Fe2Pt2NiPd (P1)

This crystal was built from FePtNi (Cm; itself made from Ni by substitution) by replacing 50% of the Ni by Pd in an ordered pattern.

The geometry is from PBE (420 eV cutoff). Single-point runs followed with r2SCAN.

Computing times, on virtual CPUs of a shared Intel Xeon (Granite Rapids) server
Method | k-points | One run
PBE | 8×7×5 | 3.6 min on 16 CPUs
r2SCAN | 8×7×5 | 7.7 min on 6 CPUs
One run is the wall time to compute the 12-atom cell from scratch, at fixed geometry with those k-points, plus any analysis of its bands, orbitals and charges, which differs between methods.

The density of states is a broadened average over interpolated bands, and can be 20% or more from the value at the Fermi level itself. Bulk Fe2Pt2NiPd was computed with parallel spins. At its relaxed geometry under PBE, one antiparallel start ends about 60 meV per magnetic atom higher, and no other order was tried.

Triclinic, P1 (No. 1), with a = 5.374 Å, b = 5.378 Å, c = 7.049 Å, α = 69.0°, β = 80.5°, γ = 60.7°
Fe (0.989, 0.497, 0.003), (0.497, 0.985, 0.006), (0.671, 0.346, 0.659), (0.177, 0.841, 0.658)
Ni (0.678, 0.836, 0.681), (0.332, 0.664, 0.337)
Pd (0.182, 0.342, 0.675), (0.829, 0.158, 0.345)
Pt (0.495, 0.506, 0.982), (0.994, 0.999, 0.986), (0.826, 0.663, 0.336), (0.330, 0.162, 0.333)

Formation energy (eV/atom): PBE gives −0.132
Spin moment per atom (μB): PBE gives 1.27, r2SCAN gives 1.38
Volume per atom (Å³): PBE gives 13.83
Density of states within 0.4 eV of E_F (states/eV per atom): PBE gives 0.91, r2SCAN gives 0.73

It has no band gap in PBE, and the states at the Fermi level are mainly Fe d, Pt d and Ni d. The force field EAM disagrees on the volume per atom, giving 12.86 Å³. The machine-learned potential SevenNet-l3i5 has no result, as it relaxes the crystal to another structure.

Its PBE energy of mixing from FePtNi and FePtPd in the Cm structure is +13 meV/atom.